Relaxed structures: Pb2SeTe

In Pb2SeTe, one Te atom in 6 (site 2 of 3) was replaced by As, Br or Sb. All runs used one cell of 24 atoms, in which the atoms and the lattice relaxed.

Pb2SeTe (Pm), relaxed in r2SCAN:
{"group": "Pm", "cell": {"a": 6.5, "b": 6.366, "c": 10.02, "beta": 108.39}, "sites": [["Pb", "1a", 0.0327, 0, 0.992], ["Pb", "1a", 0.3763, 0, 0.6802], ["Pb", "1a", 0.6762, 0, 0.3409], ["Pb", "1b", 0.1635, 0.5, 0.3191], ["Pb", "1b", 0.5325, 0.5, 0.0001], ["Pb", "1b", 0.8412, 0.5, 0.6764], ["Se", "1a", 0.4824, 0, 0.002], ["Se", "1a", 0.8137, 0, 0.6651], ["Se", "1b", 0.9769, 0.5, 0.9961], ["Te", "1a", 0.1475, 0, 0.3311], ["Te", "1b", 0.3083, 0.5, 0.6613], ["Te", "1b", 0.6487, 0.5, 0.3357]]}

Pb2SeTe (Pm), relaxed in PBEsol:
{"group": "Pm", "cell": {"a": 6.383, "b": 6.273, "c": 9.883, "beta": 108.44}, "sites": [["Pb", "1a", 0.0272, 0, 0.991], ["Pb", "1a", 0.3741, 0, 0.6799], ["Pb", "1a", 0.6725, 0, 0.3382], ["Pb", "1b", 0.159, 0.5, 0.3176], ["Pb", "1b", 0.5274, 0.5, 0.9997], ["Pb", "1b", 0.8387, 0.5, 0.6761], ["Se", "1a", 0.4876, 0, 0.0042], ["Se", "1a", 0.8203, 0, 0.6655], ["Se", "1b", 0.9815, 0.5, 0.9968], ["Te", "1a", 0.151, 0, 0.3333], ["Te", "1b", 0.3105, 0.5, 0.6608], ["Te", "1b", 0.6502, 0.5, 0.3369]]}

Pb2SeTe (Pm), relaxed in r2SCAN+rVV10:
{"group": "Pm", "cell": {"a": 6.424, "b": 6.326, "c": 9.96, "beta": 108.36}, "sites": [["Pb", "1a", 0.0284, 0, 0.9917], ["Pb", "1a", 0.3736, 0, 0.6804], ["Pb", "1a", 0.674, 0, 0.3404], ["Pb", "1b", 0.1594, 0.5, 0.3183], ["Pb", "1b", 0.5276, 0.5, 0.9999], ["Pb", "1b", 0.8387, 0.5, 0.6764], ["Se", "1a", 0.4864, 0, 0.0028], ["Se", "1a", 0.8187, 0, 0.6653], ["Se", "1b", 0.9805, 0.5, 0.9962], ["Te", "1a", 0.1512, 0, 0.3318], ["Te", "1b", 0.3107, 0.5, 0.6608], ["Te", "1b", 0.6508, 0.5, 0.336]]}

As substituting for Te (site 2 of 3) in Pb2SeTe (Pm), 1 in 6, relaxed in r2SCAN:
24
Lattice="-6.2888 6.3778 -0.0113 6.2888 6.3778 -0.0113 0 -3.1726 -9.4777" pbc="T T T"
Pb 0 3.009 -9.402
Pb -3.169 3.213 -6.464
Pb 3.169 3.213 -6.464
Se 0 3.266 -6.364
Pb 0 6.172 -6.386
Te -3.145 6.49 -6.331
Te 3.145 6.49 -6.331
Se 0 9.676 -6.331
Pb 0 -0.165 -6.113
Te -3.138 3.286 -3.242
Te 3.138 3.286 -3.242
Te 0 6.458 -3.181
Pb 0 9.641 -3.17
As 0 0.04 -3.111
Pb 0 2.991 -3.085
Pb -3.285 6.42 -3.04
Pb 3.285 6.42 -3.04
Se 0 3.262 -0.07
Se 0 9.669 -0.075
Pb 0 12.601 -0.053
Se -3.146 6.485 -0.028
Se 3.146 6.485 -0.028
Pb -3.154 9.431 -0.022
Pb 3.154 9.431 -0.022

As substituting for Te (site 2 of 3) in Pb2SeTe (Pm), 1 in 6, relaxed in PBEsol:
24
Lattice="-6.2142 6.253 0.0102 6.2142 6.253 0.0102 0 -3.1422 -9.344" pbc="T T T"
Pb 0 2.993 -9.253
Pb -3.125 3.132 -6.358
Pb 3.125 3.132 -6.358
Pb 0 6.107 -6.287
Se 0 3.139 -6.218
Te -3.106 6.303 -6.197
Te 3.106 6.303 -6.197
Se 0 9.403 -6.217
Pb 0 -0.127 -6.081
Te -3.104 3.185 -3.178
Te 3.104 3.185 -3.178
As 0 0.009 -3.073
Pb 0 2.962 -3.062
Te 0 6.284 -3.092
Pb 0 9.472 -3.114
Pb -3.243 6.289 -2.974
Pb 3.243 6.289 -2.974
Se 0 3.156 -0.004
Se -3.106 6.307 0.01
Se 3.106 6.307 0.01
Pb -3.119 9.311 0.004
Pb 3.119 9.311 0.004
Se 0 9.423 -0.019
Pb 0 12.42 -0.026

As substituting for Te (site 2 of 3) in Pb2SeTe (Pm), 1 in 6, relaxed in r2SCAN+rVV10:
24
Lattice="-6.2545 6.3071 0.0022 6.2545 6.3071 0.0022 0 -3.1574 -9.413" pbc="T T T"
Pb 0 3.001 -9.327
Pb -3.15 3.17 -6.412
Pb 3.15 3.17 -6.412
Se 0 3.193 -6.28
Pb 0 6.143 -6.339
Te -3.127 6.377 -6.256
Te 3.127 6.377 -6.256
Se 0 9.517 -6.266
Pb 0 -0.139 -6.109
Te -3.123 3.221 -3.205
Te 3.123 3.221 -3.205
As 0 0.022 -3.094
Pb 0 2.977 -3.085
Te 0 6.355 -3.131
Pb 0 9.55 -3.145
Pb -3.268 6.342 -3.004
Pb 3.268 6.342 -3.004
Se 0 3.201 -0.031
Se -3.127 6.38 -0.005
Se 3.127 6.38 -0.005
Pb -3.139 9.37 -0.003
Pb 3.139 9.37 -0.003
Se 0 9.526 -0.041
Pb 0 12.501 -0.04

Br substituting for Te (site 2 of 3) in Pb2SeTe (Pm), 1 in 6, relaxed in r2SCAN:
24
Lattice="-6.3623 6.4021 0.0167 6.3623 6.4021 0.0167 0 -3.2262 -9.5525" pbc="T T T"
Se -3.177 3.257 -9.509
Se 3.177 3.257 -9.509
Pb -3.176 6.311 -9.501
Pb 3.176 6.311 -9.501
Pb 0 3.022 -9.407
Pb 0 9.448 -9.313
Pb 0 -0.156 -6.63
Pb -3.181 3.175 -6.479
Pb 3.181 3.175 -6.479
Pb 0 6.241 -6.548
Se 0 9.642 -6.378
Se 0 3.246 -6.329
Te -3.183 6.425 -6.267
Te 3.183 6.425 -6.267
Pb 0 3.241 -3.324
Br 0 0.036 -3.18
Te -3.182 3.242 -3.209
Te 3.182 3.242 -3.209
Te 0 6.427 -3.156
Pb 0 9.565 -3.166
Pb -3.147 6.416 -2.96
Pb 3.147 6.416 -2.96
Se 0 3.252 0.005
Se 0 9.675 -0.028

Br substituting for Te (site 2 of 3) in Pb2SeTe (Pm), 1 in 6, relaxed in PBEsol:
24
Lattice="-6.2722 6.2856 0.0167 6.2722 6.2856 0.0167 0 -3.1679 -9.4197" pbc="T T T"
Se -3.133 3.131 -9.375
Se 3.133 3.131 -9.375
Pb -3.129 6.263 -9.366
Pb 3.129 6.263 -9.366
Pb 0 3.087 -9.279
Pb 0 9.368 -9.19
Pb 0 -0.065 -6.535
Pb 0 6.209 -6.453
Pb -3.128 3.118 -6.385
Pb 3.128 3.118 -6.385
Se 0 9.411 -6.27
Se 0 3.121 -6.246
Te -3.138 6.271 -6.161
Te 3.138 6.271 -6.161
Te -3.137 3.162 -3.171
Pb 0 3.159 -3.228
Te 3.137 3.162 -3.171
Br 0 0.003 -3.145
Te 0 6.287 -3.139
Pb 0 9.399 -3.14
Pb -3.11 6.305 -2.914
Pb 3.11 6.305 -2.914
Se 0 3.152 -0.029
Se 0 9.448 -0.047

Br substituting for Te (site 2 of 3) in Pb2SeTe (Pm), 1 in 6, relaxed in r2SCAN+rVV10:
24
Lattice="-6.321 6.3409 0.0168 6.321 6.3409 0.0168 0 -3.1957 -9.4889" pbc="T T T"
Se -3.157 3.181 -9.446
Se 3.157 3.181 -9.446
Pb -3.154 6.297 -9.437
Pb 3.154 6.297 -9.437
Pb 0 3.066 -9.342
Pb 0 9.412 -9.258
Pb 0 -0.102 -6.58
Pb 0 6.23 -6.502
Pb -3.155 3.148 -6.434
Pb 3.155 3.148 -6.434
Se 0 3.176 -6.286
Se 0 9.517 -6.329
Te -3.163 6.341 -6.217
Te 3.163 6.341 -6.217
Pb 0 3.197 -3.268
Br 0 0.014 -3.168
Te -3.161 3.194 -3.19
Te 3.161 3.194 -3.19
Pb 0 9.478 -3.156
Te 0 6.351 -3.147
Pb -3.13 6.356 -2.937
Pb 3.13 6.356 -2.937
Se 0 3.199 -0.01
Se 0 9.552 -0.04

Sb substituting for Te (site 2 of 3) in Pb2SeTe (Pm), 1 in 6, relaxed in r2SCAN:
24
Lattice="-6.3212 6.4252 0.0142 6.3212 6.4252 0.0142 0 -3.2338 -9.5355" pbc="T T T"
Se -3.16 3.315 -9.508
Se 3.16 3.315 -9.508
Pb -3.164 6.241 -9.512
Pb 3.164 6.241 -9.512
Pb 0 9.403 -9.475
Pb 0 2.993 -9.415
Pb -3.153 3.194 -6.458
Pb 3.153 3.194 -6.458
Pb 0 6.179 -6.48
Se 0 3.278 -6.365
Pb 0 -0.236 -6.344
Te -3.159 6.523 -6.318
Te 3.159 6.523 -6.318
Se 0 9.707 -6.269
Te -3.156 3.308 -3.22
Te 3.156 3.308 -3.22
Te 0 6.495 -3.156
Pb 0 9.671 -3.242
Sb 0 0.04 -3.148
Pb 0 3.135 -3.106
Pb -3.206 6.457 -3.022
Pb 3.206 6.457 -3.022
Se 0 3.314 -0.058
Se 0 9.725 0.006

Sb substituting for Te (site 2 of 3) in Pb2SeTe (Pm), 1 in 6, relaxed in PBEsol:
24
Lattice="-6.2407 6.3095 0.0205 6.2407 6.3095 0.0205 0 -3.1854 -9.3991" pbc="T T T"
Se -3.119 3.213 -9.36
Se 3.119 3.213 -9.36
Pb 0 2.973 -9.269
Pb 0 9.278 -9.316
Pb -3.121 3.145 -6.359
Pb 3.121 3.145 -6.359
Pb 0 6.089 -6.37
Pb 0 -0.214 -6.286
Se 0 3.165 -6.251
Te -3.117 6.38 -6.213
Te 3.117 6.38 -6.213
Se 0 9.471 -6.191
Te -3.118 3.24 -3.175
Te 3.118 3.24 -3.175
Pb 0 9.495 -3.152
Sb 0 0.022 -3.116
Pb 0 3.086 -3.087
Te 0 6.351 -3.101
Pb -3.167 6.36 -2.965
Pb 3.167 6.36 -2.965
Se 0 3.214 -0.039
Pb -3.125 9.353 0.029
Pb 3.125 9.353 0.029
Se 0 9.513 0.007

Sb substituting for Te (site 2 of 3) in Pb2SeTe (Pm), 1 in 6, relaxed in r2SCAN+rVV10:
24
Lattice="-6.2859 6.3554 0.0167 6.2859 6.3554 0.0167 0 -3.2025 -9.4713" pbc="T T T"
Se -3.141 3.249 -9.439
Se 3.141 3.249 -9.439
Pb -3.149 6.205 -9.444
Pb 3.149 6.205 -9.444
Pb 0 9.336 -9.406
Pb 0 2.989 -9.347
Pb -3.143 3.169 -6.415
Pb 3.143 3.169 -6.415
Pb 0 6.142 -6.43
Pb 0 -0.209 -6.322
Se 0 3.215 -6.304
Te -3.14 6.43 -6.265
Te 3.14 6.43 -6.265
Se 0 9.567 -6.232
Te -3.14 3.254 -3.196
Te 3.14 3.254 -3.196
Pb 0 9.573 -3.202
Sb 0 0.032 -3.134
Pb 0 3.112 -3.113
Te 0 6.406 -3.128
Pb -3.192 6.391 -2.994
Pb 3.192 6.391 -2.994
Se 0 3.252 -0.048
Se 0 9.594 0.004
